Computed properties of Cu2CaGeTe4 (I-4)

Cu2CaGeTe4 was modelled from Cu2ZnGeTe4 (I-4) by replacing Zn by Ca.

r2SCAN: meta-GGA DFT (VASP), gave the structure
HSE06: hybrid DFT (VASP), at the r2SCAN geometry
PBEsol: plane-wave DFT (VASP), relaxed for itself
MACE-MPA-0+D3(BJ): machine-learned potential, relaxed for itself

Computing times, on virtual CPUs of a shared Intel Xeon server
Method | k-points | One run
r2SCAN (VASP) | 6×6×6 | not given
r2SCAN (GPAW) | 6×6×6 | 20 min on 8 CPUs
PBEsol (VASP) | 6×6×6 | not given
B1WC (VASP) | 3×3×3 | not given
HSE06 (VASP) | 3×3×3 | not given
MACE-MPA-0+D3(BJ) | n/a | under 1 s on 1 CPU
One run is the wall time to compute the 8-atom cell from scratch, at fixed geometry with those k-points, plus any analysis of its bands, orbitals and charges, which differs between methods. Semilocal runs correct the energies, forces and stresses of B1WC (VASP) and HSE06 (VASP) for a coarse k-mesh, and a single run's time leaves them out.

Spin-orbit coupling is left out of the properties listed below, though the crystal holds Te. The HSE06 k-mesh is coarse, which can put its gap about 0.1 eV off.

Band gap (eV): r2SCAN gives 0.21, HSE06 gives 0.74, PBEsol gives 0.00
Formation energy (eV/atom): r2SCAN gives −0.418, PBEsol gives −0.297, MACE-MPA-0+D3(BJ) gives −0.266
Volume per atom (Å³): r2SCAN gives 30.77, PBEsol gives 29.94, MACE-MPA-0+D3(BJ) gives 30.05
Harmonic-mean hole mass (m_e): HSE06 gives 0.31

The r2SCAN gap is so narrow that the bands may be crossed or inverted.

At 0 K, MACE-MPA-0+D3(BJ) finds it unstable against strain.

The crystal is tetragonal (I-4). Its primitive cell in extended XYZ format, in Å:
8
Lattice="-3.1129 3.1129 6.3513 3.1129 -3.1129 6.3513 3.1129 3.1129 -6.3513" pbc="T T T"
Cu 0 0 0
Cu 3.113 0 3.176
Ca 0 0 6.351
Ge 0 3.113 3.176
Te -1.732 1.75 8.075
Te 1.75 1.732 4.628
Te 4.845 1.363 1.723
Te 1.363 1.381 -1.723

Ca has 4 Te at 3.01 Å; Cu has 4 Te at 2.60 to 2.64 Å; Ge has 4 Te at 2.66 Å.